Relaxed structures from a DFT study of interstitial Mo in InP (F-43m)

They can include metastable forms and reference structures, such as a clean host or a free molecule. Learned potentials proposed many of the starting structures, and made any amorphous part.

A periodic cell (In27MoP27, charge +4), relaxed in r2SCAN+rVV10:
55
Lattice="-8.8286 0 8.8286 0 8.8286 8.8286 -8.8286 8.8286 0" pbc="T T T"
In -2.918 2.956 0.042
In -0.084 0.141 0.074
In -5.911 5.913 0.241
In -2.86 0.133 2.854
In -0.047 2.94 2.896
In -5.87 2.944 2.98
In -8.808 5.903 2.957
In -2.957 5.854 2.97
In -5.902 8.804 2.952
P -4.423 4.409 4.431
P -7.346 7.343 4.42
P -10.28 10.311 4.457
In -5.892 0.154 5.885
In -2.97 2.947 5.876
In -8.801 2.951 5.901
In -11.534 5.908 5.86
In -5.884 5.886 5.886
In -0.222 5.911 5.909
In -8.813 8.8 5.868
In -2.949 8.806 5.909
In -5.882 11.51 5.882
P -7.346 4.413 7.348
P -4.416 7.342 7.351
P -10.271 7.379 7.402
P -13.22 10.294 7.383
P -7.387 10.25 7.395
P -10.326 13.195 7.389
In -5.899 2.953 8.799
In -8.809 5.855 8.813
In -2.954 5.904 8.812
In -11.759 8.84 8.842
In -5.86 8.801 8.819
In -8.828 11.761 8.833
P -10.3 4.447 10.302
P -13.193 7.377 10.334
P -7.4 7.385 10.273
P -16.144 10.316 10.318
P -10.301 10.307 10.295
P -4.453 10.315 10.286
P -13.211 13.201 10.269
P -7.382 13.189 10.337
P -10.293 16.159 10.298
In -5.867 5.913 11.545
In -8.849 8.846 11.753
In -11.765 11.764 11.762
P -10.323 7.383 13.205
P -13.2 10.251 13.205
P -7.386 10.295 13.22
P -10.264 13.195 13.208
P -13.281 16.04 13.302
P -16.058 13.288 13.37
Mo -14.71 14.688 14.716
P -13.361 13.303 16.061
P -10.324 10.328 16.15
P -16.128 16.039 16.153

A periodic cell (In27MoP27, charge +4, atomic moments summing to 1.6 μB), relaxed in r2SCAN+rVV10:
55
Lattice="-8.8286 0 8.8286 0 8.8286 8.8286 -8.8286 8.8286 0" pbc="T T T"
In -0.093 0.108 0.1
In -2.894 2.916 0.059
In -5.885 5.894 0.241
In -2.851 0.103 2.842
In -0.059 2.903 2.877
In -5.873 2.95 2.977
In -8.801 5.881 2.977
In -2.961 5.862 2.971
In -5.894 8.8 2.972
P -4.417 4.406 4.428
P -7.346 7.338 4.429
P -10.285 10.293 4.457
In -5.888 0.192 5.884
In -8.808 2.954 5.901
In -2.961 2.952 5.876
In -11.551 5.908 5.879
In -5.882 5.877 5.889
In -0.217 5.91 5.889
In -8.805 8.8 5.878
In -2.959 8.804 5.898
In -5.886 11.561 5.882
P -7.349 4.408 7.35
P -4.415 7.339 7.348
P -10.27 7.386 7.405
P -13.208 10.301 7.39
P -7.381 10.267 7.386
P -10.314 13.2 7.38
In -5.893 2.955 8.799
In -8.807 5.864 8.806
In -2.96 5.881 8.797
In -5.869 8.801 8.802
In -8.823 11.768 8.835
In -11.753 8.842 8.854
P -10.298 4.453 10.302
P -13.194 7.386 10.344
P -7.403 7.392 10.259
P -16.133 10.297 10.314
P -10.301 10.321 10.297
P -4.458 10.3 10.289
P -13.214 13.203 10.265
P -7.379 13.195 10.342
P -10.294 16.119 10.303
In -5.889 5.898 11.536
In -8.85 8.848 11.744
In -11.771 11.771 11.763
P -10.327 7.39 13.197
P -13.209 10.269 13.216
P -7.394 10.303 13.212
P -10.277 13.2 13.221
P -16.098 13.304 13.317
P -13.299 16.073 13.297
Mo -14.715 14.714 14.714
P -13.328 13.31 16.113
P -16.117 16.07 16.145
P -10.312 10.301 16.151

A periodic cell (In27MoP27, charge +2, atomic moments summing to 3 μB), relaxed in r2SCAN+rVV10:
55
Lattice="-8.8286 0 8.8286 0 8.8286 8.8286 -8.8286 8.8286 0" pbc="T T T"
In -5.889 5.882 0.126
In -2.878 0.097 2.878
In -5.871 2.944 2.94
In -2.936 5.844 2.938
In -8.813 5.877 2.938
In -5.88 8.783 2.94
P -4.406 4.393 4.411
P -7.345 7.324 4.408
P -10.265 10.3 4.44
In -5.873 0.156 5.876
In -8.805 2.942 5.88
In -2.94 2.943 5.874
In -11.626 5.88 5.863
In -5.873 5.868 5.877
In -0.124 5.883 5.889
In -8.814 8.787 5.87
In -2.932 8.783 5.883
In -5.871 11.566 5.875
P -7.338 4.393 7.346
P -4.401 7.324 7.348
P -10.271 7.343 7.374
P -7.371 10.236 7.375
P -13.201 10.295 7.377
P -10.302 13.202 7.37
In -5.874 2.942 8.812
In -8.81 5.848 8.813
In -11.75 8.807 8.829
In -5.866 8.788 8.813
In -8.818 11.743 8.819
In -11.762 14.705 8.814
In -8.867 0.094 8.873
P -10.287 4.396 10.289
P -13.204 7.342 10.309
P -7.37 7.346 10.273
P -16.135 10.296 10.313
P -10.288 10.281 10.291
P -4.436 10.299 10.269
P -13.204 13.202 10.277
P -7.369 13.201 10.306
P -10.287 16.164 10.292
In -5.855 5.887 11.623
In -8.826 8.811 11.751
In -11.757 11.742 11.762
In -17.646 11.763 11.755
P -10.304 7.343 13.204
P -13.199 10.231 13.206
P -7.372 10.298 13.204
P -10.271 13.201 13.212
P -13.212 16.159 13.22
P -16.105 13.229 13.298
Mo -14.706 14.818 14.699
P -10.306 10.296 16.142
P -13.299 13.234 16.11
P -16.188 16.156 16.192
In -11.758 11.762 17.647

A periodic cell (In27MoP27, atomic moments summing to 2.9 μB), relaxed in r2SCAN+rVV10:
55
Lattice="-8.8286 0 8.8286 0 8.8286 8.8286 -8.8286 8.8286 0" pbc="T T T"
In -0.044 0.059 0.033
In -5.908 5.897 0.081
In -2.925 0.052 2.911
In -5.885 2.939 2.949
In -8.831 5.889 2.944
In -2.942 5.881 2.945
In -5.897 8.823 2.934
P -4.418 4.412 4.42
P -7.362 7.354 4.416
P -10.289 10.314 4.421
In -5.891 0.051 5.893
In -8.828 2.94 5.892
In -2.946 2.942 5.885
In -11.693 5.892 5.87
In -5.889 5.891 5.887
In -0.054 5.894 5.905
In -8.841 8.825 5.88
In -2.927 8.818 5.895
In -5.88 11.618 5.887
P -7.358 4.413 7.358
P -10.293 7.356 7.369
P -4.411 7.351 7.361
P -13.236 10.301 7.369
P -7.376 10.258 7.383
P -10.304 13.227 7.367
In -5.893 2.944 8.829
In -11.803 3.002 8.809
In -8.831 5.882 8.835
In -2.941 5.886 8.828
In -11.775 8.822 8.829
In -5.878 8.817 8.844
In -8.828 11.767 8.83
P -10.308 4.419 10.297
P -7.362 7.35 10.302
P -13.234 7.357 10.312
P -16.183 10.316 10.318
P -10.298 10.286 10.303
P -4.424 10.319 10.284
P -13.231 13.226 10.294
P -7.37 13.224 10.315
P -10.305 16.174 10.304
In -5.869 5.89 11.716
In -8.831 2.99 11.774
In -8.826 8.821 11.776
In -11.77 11.766 11.771
P -10.3 7.349 13.24
P -13.216 10.255 13.221
P -7.365 10.298 13.241
P -10.287 13.225 13.232
P -13.2 16.205 13.227
P -16.13 13.206 13.295
Mo -14.725 14.705 14.725
P -13.309 13.251 16.119
P -10.324 10.323 16.183
P -16.217 16.215 16.242

A periodic cell (In27MoP27, charge -2, atomic moments summing to 1.4 μB), relaxed in r2SCAN+rVV10:
55
Lattice="-8.8286 0 8.8286 0 8.8286 8.8286 -8.8286 8.8286 0" pbc="T T T"
In -3.099 3.115 0.038
In -0.4 0.345 0.409
In -3.106 0.129 3.106
In -0.056 3.113 3.097
P -4.409 4.424 4.401
P -7.358 7.342 4.399
P -10.318 10.349 4.491
In -5.878 5.878 5.881
In -8.828 8.815 5.879
In -11.791 11.823 5.966
P -10.279 7.287 7.31
P -13.284 10.199 7.272
P -7.314 10.27 7.322
P -10.194 13.309 7.31
P -7.343 4.375 7.354
P -4.388 7.337 7.362
In -8.817 5.863 8.831
In -11.792 8.78 8.767
In -5.867 8.815 8.832
In -14.745 11.64 8.777
In -8.788 11.786 8.785
In -11.68 14.722 8.807
P -13.102 13.054 10.124
P -13.304 7.293 10.187
P -10.197 10.178 10.21
P -7.317 13.32 10.19
P -10.333 4.454 10.328
P -7.287 7.282 10.288
P -4.476 10.353 10.315
P -16.237 10.449 10.476
P -10.496 16.216 10.503
In -14.536 14.543 11.522
In -14.735 8.777 11.678
In -11.672 11.646 11.688
In -8.806 14.724 11.692
In -11.791 5.982 11.777
In -8.757 8.769 11.795
In -5.972 11.825 11.773
P -13.107 10.106 13.128
P -10.115 13.058 13.125
P -13.108 15.936 13.123
P -15.933 13.174 13.179
P -10.187 7.275 13.292
P -7.257 10.195 13.279
Mo -14.546 14.568 14.537
In -14.579 11.519 14.584
In -11.516 14.545 14.563
In -11.657 8.762 14.742
In -8.757 11.633 14.749
In -17.333 14.906 14.917
In -14.859 17.333 14.864
P -13.206 13.201 15.946
P -10.465 10.451 16.238
P -16.642 16.702 16.604
In -14.941 14.938 17.329

A periodic cell (In27MoP27, charge -4), relaxed in r2SCAN+rVV10:
55
Lattice="-8.8286 0 8.8286 0 8.8286 8.8286 -8.8286 8.8286 0" pbc="T T T"
In -2.736 0.286 2.661
P -4.412 4.38 4.442
P -7.385 7.38 4.374
P -10.23 10.406 4.378
In -6.542 11.756 5.321
In -5.924 5.892 5.862
In -8.912 8.819 5.888
In -11.809 11.679 5.895
In -8.878 14.741 6.547
P -7.448 10.319 7.319
P -7.358 4.39 7.364
P -10.278 7.277 7.395
P -4.475 7.384 7.358
P -13.213 10.165 7.379
P -10.45 13.074 7.558
In -11.986 3.471 8.757
In -5.926 8.936 8.779
In -14.731 11.662 8.799
In -5.647 14.162 8.842
In -3.044 5.888 8.864
In -11.768 8.712 8.918
In -8.78 5.858 8.952
In -8.888 11.608 8.978
P -10.259 16.22 10.149
P -4.413 10.462 10.159
P -13.216 7.147 10.318
P -7.237 7.391 10.292
P -16.254 10.268 10.253
P -13.208 13.119 10.296
P -10.173 4.339 10.45
P -7.399 13.11 10.403
P -10.257 10.069 10.494
In -14.704 8.758 11.602
In -8.823 14.747 11.686
In -14.361 14.827 11.748
In -11.758 11.672 11.846
In -11.619 5.89 11.896
In -5.903 11.657 11.858
In -8.725 8.55 12.025
In -17.278 11.956 12.021
P -12.929 16.503 12.982
P -7.596 5.595 13.055
P -13.396 10.265 13.18
P -10.273 13.282 13.168
P -7.314 10.183 13.396
P -10.31 7.298 13.609
In -11.785 14.88 14.551
In -11.88 8.956 14.724
In -8.881 11.773 14.701
In -14.616 17.394 14.712
Mo -15.002 14.461 14.917
P -13.236 12.965 15.305
P -10.482 10.501 16.216
P -15.917 16.214 16.611
In -8.895 8.932 17.413

A periodic cell (In27MoP27, charge -4, atomic moments summing to 1.5 μB), relaxed in r2SCAN+rVV10:
55
Lattice="-8.8286 0 8.8286 0 8.8286 8.8286 -8.8286 8.8286 0" pbc="T T T"
In -5.652 5.594 0.089
In -2.794 0.172 2.791
In -2.797 5.873 3.106
P -4.423 4.357 4.437
P -7.383 7.357 4.362
P -10.24 10.401 4.375
In -5.916 5.883 5.859
In -8.905 8.818 5.87
In -3.138 9.019 5.9
In -11.794 11.686 5.904
In -9.029 14.842 6.467
P -7.443 10.387 7.226
P -7.342 4.345 7.337
P -10.273 7.237 7.348
P -4.474 7.383 7.344
P -13.16 10.155 7.393
P -10.465 13.082 7.553
In -5.899 9.024 8.662
In -14.745 11.607 8.784
In -11.889 3.394 8.856
In -8.747 5.857 8.891
In -3.087 5.857 8.867
In -11.667 8.729 8.914
In -8.869 11.612 8.929
P -7.18 7.444 10.086
P -16.311 10.252 10.22
P -4.381 10.41 10.204
P -10.315 16.154 10.207
P -13.229 13.061 10.284
P -7.329 13.117 10.341
P -13.149 7.226 10.374
P -10.124 4.399 10.48
P -10.116 10.005 10.507
In -5.654 5.99 11.602
In -14.74 8.811 11.618
In -11.698 11.595 11.747
In -8.812 14.698 11.685
In -5.903 11.64 11.843
In -17.245 11.972 12.039
In -8.566 8.307 12.091
P -7.681 5.832 12.979
P -12.944 16.27 13.052
P -13.405 10.357 13.153
P -10.226 13.161 13.152
P -7.271 10.126 13.368
P -10.446 7.389 13.603
In -15.342 11.926 14.132
In -11.725 14.652 14.611
In -8.824 11.682 14.7
In -14.521 17.435 14.713
Mo -15.177 14.635 14.988
P -13.406 13.073 15.689
P -10.495 10.501 16.217
P -15.923 16.315 16.598
In -8.995 8.862 17.463

A periodic cell (In27MoP27, charge +6), relaxed in r2SCAN+rVV10:
55
Lattice="-8.8286 0 8.8286 0 8.8286 8.8286 -8.8286 8.8286 0" pbc="T T T"
In -0.11 0.097 0.115
In -2.796 2.783 0.114
In -5.875 5.921 0.267
In -2.792 0.104 2.802
In -0.109 2.78 2.806
In -5.852 2.955 2.957
In -2.957 5.836 2.962
In -8.775 5.87 2.973
In -5.881 8.765 2.981
P -4.403 4.389 4.414
P -7.326 7.31 4.427
P -10.272 10.259 4.481
In -5.875 0.27 5.866
In -8.79 2.955 5.888
In -2.952 2.953 5.864
In -5.87 5.844 5.877
In -11.474 5.927 5.875
In -0.266 5.919 5.867
In -8.769 8.766 5.875
In -2.975 8.77 5.883
In -5.888 11.481 5.875
P -7.337 4.39 7.34
P -4.417 7.313 7.331
P -10.246 7.397 7.426
P -13.181 10.313 7.397
P -7.389 10.252 7.398
P -10.306 13.193 7.374
In -5.888 2.954 8.792
In -8.784 5.839 8.789
In -2.967 5.874 8.78
In -5.86 8.773 8.774
In -8.825 11.767 8.829
In -11.734 8.86 8.856
P -7.42 7.406 10.243
P -10.282 4.44 10.292
P -13.161 7.39 10.336
P -16.097 10.257 10.299
P -10.3 10.343 10.294
P -4.464 10.263 10.282
P -13.208 13.197 10.269
P -7.366 13.19 10.314
P -10.282 16.078 10.292
In -5.884 5.927 11.475
In -8.857 8.866 11.726
In -11.77 11.772 11.766
P -10.331 7.398 13.16
P -13.195 10.252 13.198
P -7.397 10.32 13.175
P -10.267 13.191 13.208
P -13.338 16.062 13.342
P -16.051 13.35 13.352
Mo -14.699 14.686 14.705
P -13.353 13.35 16.049
P -10.29 10.258 16.103
P -16.063 16.066 16.064

A periodic cell (In27MoP27, charge -3, atomic moments summing to 0.8 μB), relaxed in r2SCAN+rVV10:
55
Lattice="-8.8286 0 8.8286 0 8.8286 8.8286 -8.8286 8.8286 0" pbc="T T T"
In -2.749 0.24 2.742
P -4.401 4.38 4.44
P -7.369 7.36 4.363
P -10.215 10.394 4.396
In -6.496 11.812 5.323
In -11.689 5.902 5.794
In -5.91 5.886 5.864
In -8.887 8.801 5.885
In -3.095 8.982 5.888
In -11.804 11.677 5.893
In -9.055 14.814 6.487
P -7.41 10.317 7.281
P -7.331 4.381 7.374
P -10.228 7.248 7.403
P -4.473 7.386 7.353
P -13.204 10.157 7.367
P -10.494 13.087 7.562
In -11.908 3.353 8.815
In -5.933 8.921 8.776
In -14.724 11.635 8.797
In -3.099 5.874 8.888
In -11.722 8.72 8.874
In -8.848 11.645 8.892
In -5.686 14.4 8.861
In -8.733 5.853 8.971
P -16.26 10.229 10.226
P -4.399 10.413 10.193
P -10.3 16.179 10.188
P -13.162 7.194 10.338
P -7.186 7.365 10.323
P -13.255 13.115 10.321
P -7.338 13.133 10.33
P -10.216 10.107 10.422
P -10.154 4.337 10.452
In -14.706 8.781 11.624
In -8.808 14.725 11.68
In -11.733 11.664 11.774
In -5.88 11.683 11.833
In -11.609 5.865 11.896
In -14.387 14.777 11.865
In -8.723 8.6 11.957
In -17.265 11.896 12.003
P -7.767 5.583 13.013
P -12.861 16.386 13.074
P -13.381 10.326 13.164
P -10.226 13.201 13.159
P -7.29 10.193 13.349
P -10.354 7.383 13.529
In -14.574 17.431 14.645
In -8.82 11.745 14.716
Mo -15.219 14.53 14.848
P -13.374 13.11 15.647
P -10.459 10.472 16.192
P -15.97 16.264 16.478
In -8.952 8.883 17.481

A periodic cell (In27MoP27, charge -3, atomic moments summing to 2.3 μB), relaxed in r2SCAN+rVV10:
55
Lattice="-8.8286 0 8.8286 0 8.8286 8.8286 -8.8286 8.8286 0" pbc="T T T"
In -2.824 0.114 2.801
In -2.868 5.85 3.042
P -4.43 4.338 4.432
P -7.359 7.357 4.373
P -10.262 10.345 4.373
In -5.898 5.876 5.861
In -8.869 8.826 5.878
In -3.147 9.027 5.923
In -11.827 11.629 5.881
In -0.354 5.986 6.272
P -7.38 10.381 7.224
P -7.332 4.357 7.344
P -4.441 7.359 7.345
P -10.237 7.264 7.373
P -13.2 10.143 7.417
P -10.435 13.028 7.489
In -5.883 8.97 8.677
In -8.905 0.154 8.784
In -3 5.855 8.834
In -14.705 11.673 8.8
In -11.83 3.297 8.874
In -8.735 5.856 8.905
In -11.664 8.74 8.909
In -8.834 11.596 8.902
In -5.743 14.504 8.888
P -7.147 7.399 10.14
P -4.379 10.377 10.209
P -10.268 16.169 10.2
P -13.194 7.251 10.332
P -16.222 10.328 10.296
P -13.18 13.101 10.293
P -7.329 13.114 10.323
P -10.137 4.39 10.466
P -10.115 10.031 10.482
In -14.702 8.826 11.681
In -8.79 14.704 11.692
In -14.467 14.776 11.68
In -11.672 11.616 11.755
In -5.899 11.637 11.825
In -8.59 8.349 12.052
In -17.284 11.973 12.112
P -7.82 5.846 12.933
P -12.985 16.249 13.124
P -13.373 10.398 13.183
P -10.223 13.187 13.172
P -7.286 10.139 13.351
P -10.537 7.436 13.479
In -15.272 11.961 14.145
In -8.807 11.705 14.695
In -11.696 14.673 14.663
Mo -15.081 14.691 14.844
In -14.601 17.458 14.763
P -13.342 13.104 15.831
P -10.428 10.454 16.214
P -16.274 16.104 16.47

A periodic cell (In27MoP27, charge -1, atomic moments summing to 0.8 μB), relaxed in r2SCAN+rVV10:
55
Lattice="-8.8286 0 8.8286 0 8.8286 8.8286 -8.8286 8.8286 0" pbc="T T T"
In -3.079 3.12 0.054
In -0.4 0.34 0.426
In -3.116 0.159 3.091
In -0.079 3.14 3.077
P -4.402 4.418 4.4
P -7.354 7.331 4.4
P -10.308 10.356 4.479
In -5.87 5.87 5.877
In -8.824 8.81 5.863
In -2.833 8.763 5.929
In -11.79 11.816 5.958
P -10.285 7.289 7.297
P -13.281 10.187 7.272
P -7.307 10.264 7.309
P -10.182 13.29 7.307
P -7.335 4.372 7.35
P -4.383 7.323 7.362
In -8.805 5.869 8.808
In -11.786 8.78 8.771
In -5.864 8.801 8.819
In -14.748 11.631 8.771
In -8.782 11.772 8.787
In -11.663 14.718 8.795
P -13.077 13.029 10.102
P -13.3 7.31 10.203
P -10.187 10.168 10.212
P -7.323 13.302 10.201
P -10.337 4.492 10.315
P -7.284 7.277 10.284
P -4.489 10.366 10.293
P -16.24 10.459 10.487
P -10.509 16.209 10.521
In -14.498 14.533 11.478
In -14.746 8.781 11.689
In -11.665 11.636 11.69
In -8.804 14.72 11.698
In -11.796 5.989 11.789
In -8.752 8.763 11.796
In -5.967 11.82 11.786
P -13.11 10.109 13.139
P -10.123 13.054 13.135
P -13.16 15.948 13.117
P -15.926 13.205 13.167
P -10.19 7.287 13.298
P -7.261 10.189 13.287
Mo -14.537 14.555 14.543
In -11.514 14.593 14.506
In -14.592 11.514 14.563
In -8.757 11.634 14.76
In -17.36 14.911 14.925
In -14.89 17.346 14.901
P -13.232 13.23 15.96
P -10.458 10.445 16.25
P -16.64 16.663 16.631
In -14.934 14.93 17.383

A periodic cell (In27MoP27, charge -1, atomic moments summing to 2.3 μB), relaxed in r2SCAN+rVV10:
55
Lattice="-8.8286 0 8.8286 0 8.8286 8.8286 -8.8286 8.8286 0" pbc="T T T"
In -2.935 0.126 2.929
P -4.419 4.417 4.419
P -7.366 7.359 4.41
P -10.272 10.354 4.439
In -5.898 0.041 5.903
In -2.941 2.967 5.907
In -5.889 5.897 5.887
In -8.863 8.81 5.886
In -5.872 11.543 5.871
In -8.778 14.689 6.005
P -10.327 7.311 7.332
P -7.355 4.413 7.359
P -4.407 7.355 7.366
P -7.388 10.226 7.393
P -13.232 10.31 7.374
P -10.299 13.24 7.403
In -11.826 3.046 8.804
In -8.829 5.898 8.834
In -11.792 8.783 8.814
In -8.839 11.74 8.843
In -14.707 11.786 8.843
In -11.746 14.743 8.843
In -6.004 14.715 8.801
In -8.885 0.156 8.884
In -5.885 8.804 8.864
P -10.313 4.433 10.299
P -13.279 7.305 10.267
P -7.322 7.303 10.333
P -10.29 10.22 10.303
P -4.439 10.356 10.267
P -13.179 13.226 10.285
P -7.404 13.245 10.306
P -10.313 16.245 10.316
P -16.179 10.368 10.359
In -14.721 8.805 11.733
In -8.828 3.043 11.805
In -11.773 5.91 11.778
In -8.806 8.771 11.798
In -11.752 11.729 11.76
In -5.908 11.794 11.768
In -14.598 14.687 11.761
In -8.851 14.744 11.755
P -13.189 10.203 13.204
P -7.369 10.306 13.237
P -10.293 13.234 13.199
P -13.201 16.294 13.207
P -10.249 7.288 13.288
P -16.078 13.167 13.278
In -11.769 14.698 14.622
In -11.72 8.791 14.721
In -8.839 11.785 14.707
Mo -14.734 14.537 14.703
P -13.322 13.202 16.09
P -10.357 10.369 16.177
P -16.261 16.355 16.27

A periodic cell (In27MoP27, charge +1, atomic moments summing to 3.7 μB), relaxed in r2SCAN+rVV10:
55
Lattice="-8.8286 0 8.8286 0 8.8286 8.8286 -8.8286 8.8286 0" pbc="T T T"
In -0.025 0.03 0.025
In -2.91 2.912 0.012
In -5.883 5.877 0.089
In -2.896 0.03 2.898
In -5.869 2.933 2.936
In -0.016 2.908 2.912
In -8.811 5.873 2.938
In -2.935 5.861 2.938
In -5.88 8.804 2.94
P -4.401 4.392 4.407
P -7.342 7.33 4.408
P -10.281 10.281 4.425
In -5.872 0.111 5.878
In -8.816 2.936 5.883
In -11.662 5.877 5.865
In -5.873 5.865 5.876
In -0.085 5.877 5.882
In -8.807 8.805 5.873
In -2.937 8.804 5.88
In -5.872 11.665 5.87
In -11.761 11.763 5.874
P -7.343 4.395 7.349
P -4.401 7.33 7.347
P -10.272 7.351 7.363
P -13.208 10.3 7.372
P -7.352 10.266 7.358
P -10.294 13.208 7.362
In -8.812 5.863 8.815
In -11.755 8.811 8.823
In -5.865 8.806 8.81
In -8.814 11.749 8.819
In -14.709 11.762 8.819
In -11.76 14.701 8.812
P -10.288 4.405 10.291
P -13.214 7.35 10.309
P -7.358 7.352 10.273
P -16.16 10.283 10.299
P -10.287 10.281 10.291
P -4.416 10.285 10.285
P -13.213 13.209 10.277
P -7.358 13.208 10.304
P -10.287 16.151 10.292
In -5.863 5.876 11.66
In -8.819 8.814 11.756
In -11.758 11.751 11.76
P -10.301 7.352 13.217
P -13.216 10.262 13.219
P -7.367 10.301 13.214
P -16.176 13.222 13.225
P -10.275 13.209 13.218
P -13.214 16.2 13.216
Mo -14.702 14.732 14.704
P -10.295 10.284 16.161
P -13.229 13.224 16.179
P -16.189 16.2 16.194

A periodic cell (In27MoP27, charge +3, atomic moments summing to 0.8 μB), relaxed in r2SCAN+rVV10:
55
Lattice="-8.8286 0 8.8286 0 8.8286 8.8286 -8.8286 8.8286 0" pbc="T T T"
In -0.061 0.118 0.069
In -5.904 5.887 0.217
In -2.885 0.11 2.864
In -5.878 2.942 2.983
In -8.817 5.894 2.96
In -2.954 5.862 2.964
In -5.9 8.807 2.954
P -4.418 4.409 4.428
P -7.352 7.343 4.421
P -10.281 10.311 4.438
In -5.89 0.132 5.886
In -8.809 2.947 5.902
In -2.96 2.943 5.874
In -11.57 5.906 5.862
In -5.883 5.887 5.887
In -0.189 5.91 5.909
In -8.821 8.809 5.868
In -2.944 8.812 5.908
In -5.886 11.553 5.882
P -7.347 4.411 7.349
P -4.411 7.343 7.353
P -10.273 7.373 7.393
P -13.218 10.289 7.374
P -7.38 10.253 7.387
P -10.317 13.197 7.381
In -5.887 2.949 8.797
In -8.811 5.862 8.816
In -2.945 5.893 8.81
In -11.762 8.829 8.842
In -5.865 8.804 8.82
In -8.824 11.76 8.834
In -11.766 2.97 8.858
P -10.302 4.442 10.3
P -13.207 7.372 10.334
P -7.387 7.376 10.273
P -16.142 10.319 10.316
P -10.301 10.301 10.296
P -4.453 10.319 10.286
P -13.209 13.202 10.261
P -7.385 13.19 10.347
P -10.294 16.161 10.299
In -5.868 5.892 11.569
In -8.854 2.959 11.732
In -8.842 8.836 11.753
In -11.771 11.761 11.762
P -10.32 7.377 13.213
P -13.209 10.255 13.216
P -7.385 10.289 13.229
P -10.274 13.197 13.217
P -16.071 13.287 13.347
P -13.257 16.069 13.273
Mo -14.716 14.733 14.712
P -13.355 13.307 16.08
P -10.319 10.323 16.167
P -16.149 16.062 16.182

A periodic cell (In27MoP27, charge +3, atomic moments summing to 2.4 μB), relaxed in r2SCAN+rVV10:
55
Lattice="-8.8286 0 8.8286 0 8.8286 8.8286 -8.8286 8.8286 0" pbc="T T T"
In -2.916 2.937 0.031
In -0.081 0.092 0.074
In -5.887 5.892 0.192
In -2.867 0.093 2.863
In -0.044 2.928 2.895
In -5.874 2.951 2.964
In -8.803 5.878 2.965
In -2.958 5.867 2.964
In -5.894 8.8 2.961
P -4.415 4.405 4.425
P -7.347 7.335 4.423
P -10.281 10.3 4.454
In -5.888 0.184 5.884
In -8.808 2.953 5.896
In -2.956 2.952 5.883
In -11.579 5.889 5.882
In -5.882 5.876 5.89
In -0.186 5.892 5.888
In -8.808 8.799 5.879
In -2.955 8.801 5.898
In -5.885 11.572 5.886
P -7.35 4.408 7.355
P -4.414 7.336 7.355
P -10.273 7.375 7.393
P -13.212 10.307 7.388
P -7.377 10.252 7.387
P -10.318 13.204 7.384
In -5.892 2.953 8.81
In -8.811 5.87 8.814
In -2.959 5.879 8.812
In -11.757 8.834 8.844
In -5.87 8.8 8.816
In -8.824 11.759 8.83
P -10.302 4.443 10.298
P -13.205 7.375 10.329
P -7.391 7.38 10.277
P -16.147 10.298 10.314
P -10.301 10.31 10.297
P -4.446 10.303 10.287
P -13.22 13.205 10.28
P -7.374 13.2 10.326
P -10.295 16.135 10.304
In -5.884 5.896 11.583
In -8.847 8.841 11.754
In -11.77 11.76 11.771
P -10.321 7.378 13.21
P -13.213 10.253 13.219
P -7.387 10.309 13.212
P -10.272 13.201 13.22
P -16.106 13.268 13.324
P -13.257 16.122 13.277
Mo -14.725 14.779 14.703
P -13.32 13.287 16.104
P -10.315 10.306 16.152
P -16.152 16.121 16.171

A periodic cell (In27MoP27, charge +5, atomic moments summing to 0.7 μB), relaxed in r2SCAN+rVV10:
55
Lattice="-8.8286 0 8.8286 0 8.8286 8.8286 -8.8286 8.8286 0" pbc="T T T"
In -0.118 0.135 0.113
In -2.877 2.898 0.074
In -5.899 5.919 0.263
In -2.829 0.129 2.829
In -0.081 2.879 2.864
In -5.866 2.954 2.977
In -8.797 5.889 2.972
In -2.963 5.855 2.971
In -5.898 8.793 2.969
P -4.42 4.41 4.427
P -7.343 7.334 4.425
P -10.284 10.293 4.475
In -5.89 0.215 5.887
In -8.799 2.958 5.903
In -2.971 2.958 5.873
In -11.511 5.917 5.871
In -5.883 5.876 5.887
In -0.252 5.918 5.894
In -8.798 8.791 5.875
In -2.964 8.797 5.902
In -5.884 11.507 5.881
P -7.346 4.41 7.349
P -4.419 7.336 7.347
P -10.264 7.392 7.414
P -13.205 10.309 7.396
P -7.389 10.257 7.397
P -10.323 13.196 7.388
In -5.9 2.959 8.8
In -8.802 5.856 8.805
In -2.969 5.893 8.8
In -5.864 8.795 8.804
In -8.829 11.765 8.833
In -11.75 8.852 8.851
P -10.296 4.455 10.303
P -13.184 7.39 10.339
P -7.411 7.399 10.264
P -16.13 10.297 10.315
P -10.3 10.323 10.296
P -4.463 10.299 10.289
P -13.213 13.199 10.274
P -7.381 13.191 10.332
P -10.295 16.121 10.303
In -5.88 5.92 11.516
In -8.853 8.857 11.747
In -11.765 11.766 11.763
P -10.331 7.396 13.19
P -13.2 10.256 13.203
P -7.396 10.31 13.206
P -10.269 13.194 13.213
P -13.315 16.053 13.33
P -16.072 13.314 13.355
Mo -14.711 14.683 14.716
P -10.316 10.305 16.136
P -13.35 13.318 16.074
P -16.1 16.05 16.117
